Orthorhombic WNbSi4 from first principles

This crystal was built from WMoSi4 (Cmmm; itself made from WSi2 by substitution) by replacing Mo by Nb.

Method
VASP relaxed the cell in PBE, with PBE PAW potentials (Si, Nb_sv, W_sv), a 500 eV cutoff, Gaussian smearing of 0.1 eV. A copy was also relaxed with the machine-learned potential PET-OMAD-S.

Computing times, on virtual CPUs of a shared server
Method | k-points | One run
PBE (VASP) | 10×10×8 | 3.4 min on 1 CPU
PET-OMAD-S | n/a | under 1 s on 1 CPU
One run is the wall time to compute the 6-atom cell from scratch, at fixed geometry with those k-points, plus any analysis of its bands, orbitals and charges, which differs between methods.

The density of states is a broadened average over interpolated bands, and can be 20% or more from the value at the Fermi level itself.

Structure
data_WNbSi4
_symmetry_space_group_name_H-M 'Cmmm'
_symmetry_Int_Tables_number 65
_cell_length_a 4.603
_cell_length_b 8.037
_cell_length_c 4.605
_cell_angle_alpha 90
_cell_angle_beta 90
_cell_angle_gamma 90
loop_
_atom_site_label
_atom_site_fract_x
_atom_site_fract_y
_atom_site_fract_z
Si1 0 0.3336 0
Si2 0 0.1667 0.5
Nb1 0 0.5 0.5
W1 0 0 0

Properties
Property | Method and value
Formation energy (eV/atom) | PBE gives −0.409, PET-OMAD-S gives −0.504
Volume per atom (Å³) | PBE gives 14.20, PET-OMAD-S gives 13.87
Bulk modulus (GPa) | PET-OMAD-S gives 187
Density of states at E_F (states/eV per atom) | PBE gives 0.26

It has no band gap in PBE, and the states at the Fermi level are mainly Nb d and W d.

Stability
At 0 K, PET-OMAD-S finds no imaginary vibration in a supercell of 48 atoms.